Crystal record: Ir4AgGa3 (P4/mmm)

This crystal was derived from Ir4ZnGa3 (P4/mmm) by replacing Zn by Ag.

r2SCAN: meta-GGA DFT (VASP), gave the structure
PET-MAD-S 1.6: machine-learned potential, relaxed for itself

Computing times, on virtual CPUs of a shared Intel Xeon server
Method | k-points | One run
r2SCAN (VASP) | 9×9×6 | 2.9 min on 4 CPUs
SCAN+rVV10 (VASP) | 9×9×6 | 5 min on 4 CPUs
HSE06 (VASP) | 8×8×6 | 38 min on 16 CPUs
PET-MAD-S 1.6 | n/a | under 1 s on 1 CPU
One run is the wall time to compute the 8-atom cell from scratch, at fixed geometry with those k-points, plus any analysis of its bands, orbitals and charges, which differs between methods. HSE06 (VASP) takes its exact exchange from every second k-point along each axis.

Optical values are for the mean permittivity over polarisations, from direct transitions, broadened by 0.1 eV or more, and lack excitons, local fields and phonons. They have a k-mesh of their own (14×14×10), which can leave them a few per cent off. Free electrons have Gaussian fillings of 0.2 eV here, and an assumed damping of 0.1 eV. In tests on known metals, the reflectance of orange or red light was typically 5 points off, but up to 30 in coloured ones such as copper and gold. In tests on known crystals, the index and extinction at 193 nm were typically 0.1 off, and at times 0.6.

Formation energy (eV/atom): r2SCAN gives −0.209, PET-MAD-S 1.6 gives −0.187
Volume per atom (Å³): r2SCAN gives 14.34, PET-MAD-S 1.6 gives 14.27
Reflectance at 589 nm (%): r2SCAN gives 48.2
Refractive index at 589 nm: r2SCAN gives 3.20
Extinction coefficient at 193 nm: r2SCAN gives 1.93
Bulk modulus (GPa): PET-MAD-S 1.6 gives 207

It has no band gap in r2SCAN, and the states at the Fermi level are mainly Ir d. It has none in HSE06 either.

At 0 K, PET-MAD-S 1.6 finds no imaginary vibration in a supercell of 64 atoms.

The crystal is tetragonal (P4/mmm). Its primitive cell in JSON:
{"lattice_angstrom": [[4.2857, 0.0, 0.0], [0.0, 4.2857, 0.0], [0.0, 0.0, 6.248]], "species": ["Ag", "Ga", "Ga", "Ga", "Ir", "Ir", "Ir", "Ir"], "fractional": [[0.0, 0.0, 0.0], [0.0, 0.0, 0.5], [0.5, 0.5, 0.0], [0.5, 0.5, 0.5], [0.0, 0.5, 0.2654], [0.0, 0.5, 0.7346], [0.5, 0.0, 0.2654], [0.5, 0.0, 0.7346]]}